Relaxed structures: AlN

Biaxial strain was applied to AlN in the (0001) plane. Positive strain is tensile. The atoms and the rest of the lattice relaxed, so that the only stress is the imposed one.

AlN (P63mc), +3.6% biaxial strain in the (0001) plane, relaxed in PBEsol:
{"group": "P6_3mc", "cell": {"a": 3.226, "c": 4.86}, "sites": [["Al", "2b", "1/3", "2/3", 0.9932], ["N", "2b", "1/3", "2/3", 0.3868]]}

AlN (P63mc), +3.6% biaxial strain in the (0001) plane, other dimensions held, relaxed in PBEsol:
{"group": "P6_3mc", "cell": {"a": 3.226, "c": 4.984}, "sites": [["Al", "2b", "1/3", "2/3", 0.9963], ["N", "2b", "1/3", "2/3", 0.3837]]}
